Relaxed structures: In6N4PAs

One point defect at a time was put into In6N4PAs: P-on-In antisite (site 2 of 6); In vacancy (site 3 of 6); As-on-In antisite (site 5 of 6). The perfect cell has 36 atoms. Its lattice was held, and the atoms relaxed.

A neutral P-on-In antisite (site 2 of 6) in In6N4PAs (P3m1), 36-atom cell, spin-polarized, relaxed in r2SCAN (VASP):
36
Lattice="0 6.4841 0 -5.6154 -3.2421 0 0 0 18.7606" pbc="T T T"
P 0 2.16 1.765
P -3.743 2.16 2.07
P -1.871 5.402 2.18
In -3.84 -2.147 3.142
In -5.58 0.988 3.142
In -1.809 1.156 3.142
N -3.778 -2.144 5.342
N -5.613 1.04 5.342
N -1.838 1.101 5.342
In -3.743 2.16 5.907
In -1.871 5.402 5.89
In 0 2.16 6.037
As -3.743 2.16 8.626
As -1.871 5.402 8.606
As 0 2.16 8.725
In -1.905 1.051 10.005
In -3.701 4.307 10.005
In -0.007 4.365 10.005
N -1.889 1.06 12.168
N -3.718 4.316 12.168
N -0.008 4.346 12.168
In 0 2.16 12.732
In -3.743 2.16 12.836
In -1.871 5.402 12.873
N 0 2.16 14.867
N -3.743 2.16 15.03
N -1.871 5.402 15.09
In -3.812 -2.119 15.643
In -1.799 1.117 15.643
In -0.003 4.24 15.643
N -4.042 -1.391 17.745
N -1.053 0.953 17.745
N -0.518 3.677 17.745
In -3.743 2.16 18.202
P 0 2.16 18.188
In -1.871 5.402 18.434

A neutral P-on-In antisite (site 2 of 6) in In6N4PAs (P3m1), 36-atom cell, spin-polarized, relaxed in PBEsol (VASP):
36
Lattice="0 6.4435 0 -5.5802 -3.2217 0 0 0 18.7794" pbc="T T T"
P 0 2.147 1.755
P -3.72 2.147 2.021
P -1.86 5.368 2.19
In -3.824 -2.148 3.151
In -5.528 0.982 3.151
In -1.807 1.163 3.151
N -3.756 -2.134 5.343
N -5.575 1.034 5.343
N -1.829 1.097 5.343
In -3.72 2.147 5.905
In -1.86 5.368 5.868
In 0 2.147 6.025
As -3.72 2.147 8.631
As -1.86 5.368 8.602
As 0 2.147 8.722
In -1.894 1.042 10.044
In -3.675 4.28 10.044
In -0.009 4.34 10.044
N -1.876 1.054 12.194
N -3.696 4.29 12.194
N -0.007 4.318 12.194
In 0 2.147 12.759
In -3.72 2.147 12.861
In -1.86 5.368 12.894
N 0 2.147 14.89
N -3.72 2.147 15.051
N -1.86 5.368 15.101
In -3.782 -2.103 15.66
In -1.789 1.104 15.66
In -0.008 4.218 15.66
N -4.001 -1.384 17.76
N -1.056 0.934 17.76
N -0.521 3.668 17.76
In -3.72 2.147 18.164
P 0 2.147 18.21
In -1.86 5.368 18.466

A neutral In vacancy (site 3 of 6) in In6N4PAs (P3m1), 36-atom cell, spin-polarized, relaxed in r2SCAN (VASP):
{"group": "P31m", "cell": {"a": 6.484, "c": 18.761}, "sites": [["As", "3c", 0, 0.7507, 0.4675], ["In", "1a", 0, 0, 0.1728], ["In", "1a", 0, 0, 0.8124], ["In", "2b", "1/3", "2/3", 0.1756], ["In", "2b", "1/3", "2/3", 0.5282], ["In", "2b", "1/3", "2/3", 0.8259], ["In", "3c", 0, 0.6666, 0.6788], ["In", "3c", 0, 0.6702, 0.9691], ["In", "3c", 0, 0.6703, 0.3258], ["N", "1a", 0, 0, 0.2876], ["N", "1a", 0, 0, 0.6786], ["N", "1a", 0, 0, 0.9357], ["N", "2b", "1/3", "2/3", 0.2923], ["N", "2b", "1/3", "2/3", 0.6428], ["N", "2b", "1/3", "2/3", 0.943], ["N", "3c", 0, 0.6538, 0.7957], ["P", "3c", 0, 0.6648, 0.1108]]}

A neutral In vacancy (site 3 of 6) in In6N4PAs (P3m1), 36-atom cell, spin-polarized, relaxed in PBEsol (VASP):
{"group": "P31m", "cell": {"a": 6.443, "c": 18.779}, "sites": [["As", "3c", 0, 0.7522, 0.4673], ["In", "1a", 0, 0, 0.1733], ["In", "1a", 0, 0, 0.8121], ["In", "2b", "1/3", "2/3", 0.1764], ["In", "2b", "1/3", "2/3", 0.5282], ["In", "2b", "1/3", "2/3", 0.826], ["In", "3c", 0, 0.6656, 0.6788], ["In", "3c", 0, 0.6703, 0.3262], ["In", "3c", 0, 0.6705, 0.9691], ["N", "1a", 0, 0, 0.2875], ["N", "1a", 0, 0, 0.6792], ["N", "1a", 0, 0, 0.9353], ["N", "2b", "1/3", "2/3", 0.2924], ["N", "2b", "1/3", "2/3", 0.6427], ["N", "2b", "1/3", "2/3", 0.9429], ["N", "3c", 0, 0.6539, 0.7955], ["P", "3c", 0, 0.6644, 0.1102]]}

A neutral As-on-In antisite (site 5 of 6) in In6N4PAs (P3m1), 36-atom cell, spin-polarized, relaxed in r2SCAN (VASP):
{"group": "P31m", "cell": {"a": 6.484, "c": 18.761}, "sites": [["As", "1a", 0, 0, 0.8272], ["As", "3c", 0, 0.6646, 0.4634], ["In", "1a", 0, 0, 0.173], ["In", "1a", 0, 0, 0.534], ["In", "2b", "1/3", "2/3", 0.1696], ["In", "2b", "1/3", "2/3", 0.536], ["In", "2b", "1/3", "2/3", 0.8282], ["In", "3c", 0, 0.663, 0.9718], ["In", "3c", 0, 0.6654, 0.3196], ["In", "3c", 0, 0.6689, 0.6845], ["N", "1a", 0, 0, 0.2889], ["N", "1a", 0, 0, 0.6489], ["N", "1a", 0, 0, 0.9297], ["N", "2b", "1/3", "2/3", 0.2865], ["N", "2b", "1/3", "2/3", 0.651], ["N", "2b", "1/3", "2/3", 0.9439], ["N", "3c", 0, 0.6569, 0.8008], ["P", "3c", 0, 0.6706, 0.1091]]}

A neutral As-on-In antisite (site 5 of 6) in In6N4PAs (P3m1), 36-atom cell, spin-polarized, relaxed in PBEsol (VASP):
{"group": "P31m", "cell": {"a": 6.443, "c": 18.779}, "sites": [["As", "1a", 0, 0, 0.826], ["As", "3c", 0, 0.6644, 0.4629], ["In", "1a", 0, 0, 0.1736], ["In", "1a", 0, 0, 0.5347], ["In", "2b", "1/3", "2/3", 0.1699], ["In", "2b", "1/3", "2/3", 0.5369], ["In", "2b", "1/3", "2/3", 0.8285], ["In", "3c", 0, 0.6649, 0.9719], ["In", "3c", 0, 0.6652, 0.3192], ["In", "3c", 0, 0.6687, 0.6845], ["N", "1a", 0, 0, 0.2891], ["N", "1a", 0, 0, 0.6492], ["N", "1a", 0, 0, 0.9305], ["N", "2b", "1/3", "2/3", 0.2864], ["N", "2b", "1/3", "2/3", 0.6513], ["N", "2b", "1/3", "2/3", 0.9438], ["N", "3c", 0, 0.6604, 0.8007], ["P", "3c", 0, 0.6711, 0.1087]]}
